Relaxed structures: SrWO4

In SrWO4, one W atom in 4 was replaced by Cd, In or Bi. All runs used one cell of 24 atoms, in which the atoms and the lattice relaxed.

SrWO4 (C2/c), relaxed in r2SCAN+rVV10:
{"group": "C2/c", "cell": {"a": 7.642, "b": 11.837, "c": 5.404, "beta": 134.99}, "sites": [["O", "8f", 0.1439, 0.2917, 0.1591], ["O", "8f", 0.2348, 0.4583, 0.6288], ["Sr", "4e", 0, 0.125, 0.75], ["W", "4e", 0, 0.375, 0.25]]}

Cd substituting for W in SrWO4 (C2/c), 1 in 4, spin-polarized, relaxed in r2SCAN:
24
Lattice="-2.8252 -2.6952 6.073 2.8252 2.6952 6.073 -5.5235 5.2659 0" pbc="T T T"
O -1.478 1.218 1.575
O -4.084 4.562 2.118
W -2.73 5.297 3.042
Sr 0.032 2.664 3.101
O -1.851 -1.476 4.111
O -3.736 1.414 4.111
O -2.049 4.011 4.064
O -3.41 6.583 4.064
O -0.839 1.289 4.994
O -4.928 4.152 5.257
Sr -8.195 2.557 6.081
Sr -2.915 2.647 6.081
W -0.082 0.236 6.215
W 0.146 5.093 6.215
O -1.286 4.367 7.038
O -4.173 6.227 7.038
O -1.266 -0.763 7.219
O -4.321 0.701 7.219
O -1.284 1.415 7.648
O -4.202 3.337 8.191
Cd 0.032 2.664 8.905
Sr -2.73 5.297 9.069
O -1.923 1.343 11.067
O -3.357 3.747 11.33

Cd substituting for W in SrWO4 (C2/c), 1 in 4, spin-polarized, relaxed in PBEsol:
24
Lattice="-2.7832 -2.6995 6.0071 2.7832 2.6995 6.0071 -5.4318 5.2646 0" pbc="T T T"
O -1.511 1.238 1.584
O -4.039 4.558 2.055
Sr 0.034 2.666 3.066
O -2.008 4.02 4.015
O -3.357 6.576 4.015
O -1.711 -1.395 4.148
O -3.788 1.327 4.148
O -0.852 1.358 4.953
O -4.912 4.144 5.147
Sr -8.06 2.565 5.986
Sr -2.871 2.633 5.986
W -0.108 0.258 6.144
W 0.175 5.074 6.144
O -1.311 4.417 6.902
O -4.053 6.18 6.902
O -1.244 -0.789 7.177
O -4.255 0.722 7.177
O -1.205 1.394 7.591
O -4.108 3.339 8.062
Cd 0.034 2.666 8.913
W -5.465 2.599 8.982
Sr -2.682 5.298 8.963
O -1.864 1.274 10.96
O -3.236 3.753 11.154

Cd substituting for W in SrWO4 (C2/c), 1 in 4, spin-polarized, relaxed in r2SCAN+rVV10:
24
Lattice="-2.8114 -2.6808 6.033 2.8114 2.6808 6.033 -5.4899 5.2311 0" pbc="T T T"
O -1.465 1.215 1.567
O -4.062 4.518 2.097
W -2.712 5.264 3.016
Sr 0.033 2.648 3.082
O -2.024 3.985 4.042
O -3.4 6.542 4.042
O -1.826 -1.449 4.108
O -3.731 1.384 4.108
O -0.85 1.281 4.954
O -4.892 4.114 5.2
Sr -8.15 2.535 6.042
Sr -2.896 2.631 6.042
W -0.084 0.226 6.167
W 0.15 5.071 6.167
O -1.278 4.341 6.991
O -4.146 6.187 6.991
O -1.252 -0.78 7.181
O -4.305 0.714 7.181
O -1.28 1.401 7.6
O -4.173 3.329 8.13
Cd 0.033 2.648 8.85
Sr -2.712 5.264 9.014
O -1.895 1.334 10.987
O -3.343 3.732 11.233

Cd substituting for W in SrWO4 (C2/c), 1 in 4, spin-polarized, relaxed in HSE06:
24
Lattice="-2.8327 -2.6996 6.1117 2.8327 2.6996 6.1117 -5.56 5.2977 0" pbc="T T T"
O -1.469 1.193 1.575
O -4.105 4.607 2.147
Sr 0.026 2.674 3.124
W -2.754 5.323 3.074
O -1.879 -1.516 4.098
O -3.734 1.465 4.098
O -2.085 4.031 4.083
O -3.422 6.615 4.083
O -0.822 1.279 5.028
O -4.944 4.195 5.324
Sr -8.227 2.583 6.122
Sr -2.945 2.664 6.122
W -0.074 0.239 6.257
W 0.127 5.109 6.257
O -1.289 4.375 7.092
O -4.218 6.271 7.092
O -1.273 -0.712 7.258
O -4.34 0.661 7.258
O -1.311 1.456 7.687
O -4.235 3.34 8.259
Cd 0.026 2.674 8.963
Sr -2.754 5.323 9.103
O -1.958 1.37 11.14
O -3.396 3.751 11.436

In substituting for W in SrWO4 (C2/c), 1 in 4, spin-polarized, relaxed in r2SCAN:
24
Lattice="-2.8042 -2.7097 5.9515 2.8042 2.7097 5.9515 -5.5128 5.3245 0" pbc="T T T"
W -2.647 2.506 0.152
O -1.518 1.135 1.617
O -4.063 4.573 2.061
Sr -5.537 2.639 2.983
Sr 0.024 2.686 2.992
W -2.732 5.348 2.981
O -1.887 -1.408 4.006
O -3.673 1.36 4.006
O -2.021 4.064 3.988
O -3.444 6.633 3.988
O -0.866 1.236 4.894
O -4.88 4.194 5.098
Sr -8.232 2.575 5.982
Sr -2.842 2.703 5.982
W -0.11 0.157 6.103
O -1.3 -0.864 7.021
O -4.26 0.817 7.021
O -1.265 4.485 6.956
O -4.2 6.211 6.956
O -1.238 1.527 7.568
O -4.206 3.414 8.013
In 0.024 2.686 8.673
O -1.891 1.427 10.845
O -3.389 3.792 11.049

In substituting for W in SrWO4 (C2/c), 1 in 4, spin-polarized, relaxed in PBEsol (doubtful: it relaxed to a cell whose proportions differ from the given one's by over 8%):
24
Lattice="-2.7266 -2.7154 5.9048 2.7266 2.7154 5.9048 -5.4216 5.3993 0" pbc="T T T"
W -2.541 2.488 0.14
O -1.565 1.131 1.611
O -4.02 4.642 2.012
Sr 0.008 2.708 2.989
W -2.703 5.407 2.957
O -1.71 -1.396 4.049
O -3.727 1.381 4.049
O -1.996 4.12 3.968
O -3.41 6.695 3.968
O -0.926 1.329 4.857
O -4.907 4.297 4.981
Sr -8.039 2.656 5.915
Sr -2.82 2.728 5.915
W -0.169 0.212 6.044
O -1.317 4.588 6.812
O -4.089 6.227 6.812
O -1.3 -0.834 7.012
O -4.137 0.818 7.012
O -1.145 1.569 7.516
O -4.113 3.457 7.917
In 0.008 2.708 8.812
Sr -2.703 5.407 8.815
O -1.785 1.371 10.762
O -3.225 3.802 10.886

In substituting for W in SrWO4 (C2/c), 1 in 4, spin-polarized, relaxed in r2SCAN+rVV10:
24
Lattice="-2.7932 -2.6962 5.9108 2.7932 2.6962 5.9108 -5.4814 5.288 0" pbc="T T T"
W -2.632 2.493 0.149
O -1.509 1.137 1.604
O -4.042 4.525 2.04
Sr -5.508 2.618 2.964
Sr 0.026 2.67 2.974
O -1.868 -1.393 3.996
O -3.666 1.34 3.996
O -1.993 4.039 3.965
O -3.436 6.589 3.965
O -0.876 1.221 4.849
O -4.842 4.157 5.051
Sr -8.19 2.55 5.94
Sr -2.825 2.686 5.94
W -0.109 0.151 6.06
O -1.257 4.451 6.908
O -4.172 6.177 6.908
O -1.286 -0.881 6.984
O -4.248 0.829 6.984
O -1.231 1.507 7.515
O -4.181 3.407 7.951
In 0.026 2.67 8.619
W -5.508 2.618 8.864
O -1.865 1.423 10.76
O -3.38 3.775 10.962

In substituting for W in SrWO4 (C2/c), 1 in 4, spin-polarized, relaxed in HSE06:
24
Lattice="-2.8057 -2.7116 5.9874 2.8057 2.7116 5.9874 -5.5445 5.358 0" pbc="T T T"
W -2.67 2.526 0.147
O -1.529 1.113 1.616
O -4.083 4.623 2.094
Sr -5.561 2.663 2.994
Sr 0.017 2.695 3.011
W -2.756 5.374 3.022
O -1.915 -1.426 4
O -3.663 1.394 4
O -2.058 4.079 4.011
O -3.453 6.67 4.011
O -0.845 1.229 4.925
O -4.904 4.227 5.152
Sr -8.259 2.602 6.03
Sr -2.864 2.723 6.03
W -0.102 0.153 6.134
O -1.321 -0.82 7.039
O -4.257 0.787 7.039
O -1.273 4.514 7.008
O -4.238 6.235 7.008
O -1.244 1.566 7.604
O -4.234 3.414 8.082
In 0.017 2.695 8.713
O -1.927 1.45 10.912
O -3.413 3.81 11.14

Bi substituting for W in SrWO4 (C2/c), 1 in 4, spin-polarized, relaxed in r2SCAN:
24
Lattice="-2.7234 -2.7536 5.897 2.7234 2.7536 5.897 -5.4808 5.5411 0" pbc="T T T"
O -1.372 0.938 1.875
O -4.019 4.749 1.979
Bi -2.732 0.008 3.043
W -2.749 5.533 2.963
O -1.952 4.26 3.935
O -3.545 6.805 3.935
O -1.723 -1.363 4.07
O -3.741 1.38 4.07
O -0.867 1.251 4.856
O -4.647 4.279 4.934
W -5.4 0.038 5.851
W -0.064 -0.021 5.851
Sr -2.748 2.807 5.893
Sr -2.75 8.258 5.893
O -1.275 -0.827 6.879
O -4.189 0.844 6.879
O -1.187 4.728 6.861
O -4.311 6.337 6.861
O -1.368 1.832 7.772
O -4.203 3.563 7.876
Sr -2.732 0.008 8.84
Sr -2.749 5.533 8.832
O -1.874 1.519 10.753
O -3.574 4.032 10.831

Bi substituting for W in SrWO4 (C2/c), 1 in 4, spin-polarized, relaxed in PBEsol (doubtful: it relaxed to a cell whose proportions differ from the given one's by over 8%):
24
Lattice="-2.7305 -2.7317 5.8416 2.7305 2.7317 5.8416 -5.4653 5.4677 0" pbc="T T T"
O -1.393 0.993 1.791
O -4.008 4.668 1.955
W -2.734 5.467 2.929
O -1.944 4.195 3.912
O -3.524 6.738 3.912
O -1.729 -1.344 4.027
O -3.734 1.346 4.027
O -0.871 1.248 4.809
O -4.653 4.242 4.893
W -5.391 -0.003 5.842
W -0.072 0.005 5.842
Sr -2.75 2.763 5.842
Sr -2.718 8.17 5.842
O -1.279 -0.859 6.839
O -4.184 0.861 6.839
O -1.201 4.65 6.826
O -4.266 6.283 6.826
O -1.34 1.741 7.632
O -4.19 3.533 7.797
Sr -2.732 0.001 8.758
Bi -0.001 2.733 8.759
Sr -2.734 5.467 8.759
O -1.862 1.486 10.65
O -3.545 3.96 10.735

Bi substituting for W in SrWO4 (C2/c), 1 in 4, spin-polarized, relaxed in r2SCAN+rVV10:
24
Lattice="-2.6982 -2.7405 5.8461 2.6982 2.7405 5.8461 -5.4488 5.5334 0" pbc="T T T"
O -1.371 0.949 1.853
O -3.998 4.729 1.956
W -2.737 5.52 2.942
Bi -2.711 0.013 3.034
O -1.926 4.251 3.907
O -3.549 6.789 3.907
O -1.678 -1.342 4.057
O -3.745 1.368 4.057
O -0.883 1.25 4.805
O -4.596 4.273 4.878
W -0.068 -0.029 5.786
W -5.355 0.055 5.786
Sr -2.726 2.807 5.845
Sr -2.749 8.234 5.845
O -1.262 -0.841 6.828
O -4.161 0.867 6.828
O -1.181 4.711 6.802
O -4.294 6.33 6.802
O -1.354 1.818 7.699
O -4.175 3.571 7.802
Sr -2.737 5.52 8.748
Sr -2.711 0.013 8.764
O -1.841 1.516 10.651
O -3.578 4.027 10.724

Bi substituting for W in SrWO4 (C2/c), 1 in 4, spin-polarized, relaxed in HSE06:
24
Lattice="-2.7259 -2.763 5.9348 2.7259 2.763 5.9348 -5.4938 5.5681 0" pbc="T T T"
O -1.358 0.892 1.939
O -4.025 4.788 2.002
W -2.757 5.558 2.985
Bi -2.736 0.01 3.126
O -1.968 4.288 3.952
O -3.546 6.827 3.952
O -1.759 -1.404 4.064
O -3.714 1.425 4.064
O -0.865 1.236 4.88
O -4.673 4.288 4.976
W -5.418 0.046 5.876
W -0.055 -0.025 5.876
Sr -2.767 2.829 5.925
Sr -2.748 8.287 5.925
O -1.276 -0.794 6.906
O -4.197 0.815 6.906
O -1.182 4.752 6.882
O -4.333 6.363 6.882
O -1.389 1.892 7.874
O -4.216 3.564 7.937
Sr -2.736 0.01 8.897
Sr -2.757 5.558 8.884
O -1.882 1.548 10.815
O -3.568 4.064 10.911
